Relaxed structures: SrCaTi2O6

In SrCaTi2O6, every Sr atom was replaced by Ba or Pb. Each began in the structure of SrCaTi2O6, and the atoms and the lattice relaxed within its symmetry.

SrCaTi2O6 (Cmcm), relaxed in LAK (VASP):
{"group": "Cmcm", "cell": {"a": 7.791, "b": 7.8, "c": 7.811}, "sites": [["Ca", "4c", 0, 0.4869, 0.25], ["O", "8e", 0.2206, 0, 0], ["O", "8f", 0, 0.2842, 0.5395], ["O", "8g", 0.2098, 0.2584, 0.25], ["Sr", "4c", 0, 0.01, 0.75], ["Ti", "8d", 0.25, 0.25, 0]]}

SrCaTi2O6 (Cmcm), relaxed in revPBE (SIESTA):
{"group": "Cmcm", "cell": {"a": 7.826, "b": 7.844, "c": 7.842}, "sites": [["Ca", "4c", 0, 0.4898, 0.25], ["O", "8e", 0.2257, 0, 0], ["O", "8f", 0, 0.2787, 0.5379], ["O", "8g", 0.2117, 0.2572, 0.25], ["Sr", "4c", 0, 0.0082, 0.75], ["Ti", "8d", 0.25, 0.25, 0]]}

BaCaTi2O6 (Cmcm), unstable to distortion according to a learned potential, relaxed in PBE (VASP):
{"group": "Cmcm", "cell": {"a": 7.925, "b": 7.901, "c": 7.884}, "sites": [["Ba", "4c", 0, 0.0034, 0.75], ["Ca", "4c", 0, 0.4897, 0.25], ["O", "8e", 0.245, 0, 0], ["O", "8f", 0, 0.2671, 0.5239], ["O", "8g", 0.2244, 0.2579, 0.25], ["Ti", "8d", 0.25, 0.25, 0]]}

BaCaTi2O6 (Cmcm), unstable to distortion according to a learned potential, relaxed in LAK (VASP):
{"group": "Cmcm", "cell": {"a": 7.947, "b": 7.915, "c": 7.889}, "sites": [["Ba", "4c", 0, 0.0036, 0.75], ["Ca", "4c", 0, 0.4863, 0.25], ["O", "8e", 0.2455, 0, 0], ["O", "8f", 0, 0.2682, 0.5231], ["O", "8g", 0.2241, 0.2588, 0.25], ["Ti", "8d", 0.25, 0.25, 0]]}

BaCaTi2O6 (Cmcm), unstable to distortion according to a learned potential, relaxed in revPBE (SIESTA):
{"group": "Cmcm", "cell": {"a": 7.965, "b": 7.957, "c": 7.926}, "sites": [["Ba", "4c", 0, 0.0015, 0.75], ["Ca", "4c", 0, 0.4926, 0.25], ["O", "8e", 0.2483, 0.5, 0], ["O", "8f", 0, 0.2606, 0.5156], ["O", "8g", 0.2329, 0.2554, 0.25], ["Ti", "8d", 0.25, 0.25, 0]]}

PbCaTi2O6 (Cmcm), unstable to distortion according to a learned potential, relaxed in PBE (VASP):
{"group": "Cmcm", "cell": {"a": 7.816, "b": 7.86, "c": 7.828}, "sites": [["Ca", "4c", 0, 0.4883, 0.25], ["O", "8e", 0.2284, 0, 0], ["O", "8f", 0, 0.282, 0.5379], ["O", "8g", 0.2106, 0.2579, 0.25], ["Pb", "4c", 0, 0.0078, 0.75], ["Ti", "8d", 0.25, 0.25, 0]]}

PbCaTi2O6 (Cmcm), unstable to distortion according to a learned potential, relaxed in LAK (VASP):
{"group": "Cmcm", "cell": {"a": 7.82, "b": 7.857, "c": 7.824}, "sites": [["Ca", "4c", 0, 0.4874, 0.25], ["O", "8e", 0.2264, 0, 0], ["O", "8f", 0, 0.2835, 0.5382], ["O", "8g", 0.2099, 0.2584, 0.25], ["Pb", "4c", 0, 0.0077, 0.75], ["Ti", "8d", 0.25, 0.25, 0]]}

PbCaTi2O6 (Cmcm), unstable to distortion according to a learned potential, relaxed in revPBE (SIESTA):
{"group": "Cmcm", "cell": {"a": 7.86, "b": 7.907, "c": 7.864}, "sites": [["Ca", "4c", 0, 0.4896, 0.25], ["O", "8e", 0.2323, 0, 0], ["O", "8f", 0, 0.2787, 0.5358], ["O", "8g", 0.2131, 0.2575, 0.25], ["Pb", "4c", 0, 0.0077, 0.75], ["Ti", "8d", 0.25, 0.25, 0]]}

BaCaTi2O6 (Cmcm), held on the lattice of SrCaTi2O6, relaxed in PBEsol (Quantum ESPRESSO):
{"group": "Cmcm", "cell": {"a": 7.681, "b": 7.713, "c": 7.712}, "sites": [["Ba", "4c", 0, 0.0034, 0.75], ["Ca", "4c", 0, 0.4918, 0.25], ["O", "8e", 0.2455, 0, 0], ["O", "8f", 0, 0.269, 0.5287], ["O", "8g", 0.2202, 0.2596, 0.25], ["Ti", "8d", 0.25, 0.25, 0]]}

BaCaTi2O6 (Cmcm), held on the lattice of SrCaTi2O6, relaxed in PBE (VASP):
{"group": "Cmcm", "cell": {"a": 7.786, "b": 7.798, "c": 7.81}, "sites": [["Ba", "4c", 0, 0.0037, 0.75], ["Ca", "4c", 0, 0.4915, 0.25], ["O", "8e", 0.2438, 0, 0], ["O", "8f", 0, 0.2693, 0.528], ["O", "8g", 0.2209, 0.2589, 0.25], ["Ti", "8d", 0.25, 0.25, 0]]}

BaCaTi2O6 (Cmcm), held on the lattice of SrCaTi2O6, relaxed in LAK (VASP):
{"group": "Cmcm", "cell": {"a": 7.791, "b": 7.801, "c": 7.81}, "sites": [["Ba", "4c", 0, 0.0027, 0.75], ["Ca", "4c", 0, 0.4935, 0.25], ["O", "8e", 0.246, 0, 0], ["O", "8f", 0, 0.2689, 0.5286], ["O", "8g", 0.2201, 0.2601, 0.25], ["Ti", "8d", 0.25, 0.25, 0]]}

BaCaTi2O6 (Cmcm), held on the lattice of SrCaTi2O6, relaxed in revPBE (SIESTA):
{"group": "Cmcm", "cell": {"a": 7.826, "b": 7.844, "c": 7.843}, "sites": [["Ba", "4c", 0, 0.002, 0.75], ["Ca", "4c", 0, 0.4937, 0.25], ["O", "8e", 0.2499, 0.5, 0], ["O", "8f", 0, 0.2633, 0.521], ["O", "8g", 0.228, 0.2569, 0.25], ["Ti", "8d", 0.25, 0.25, 0]]}
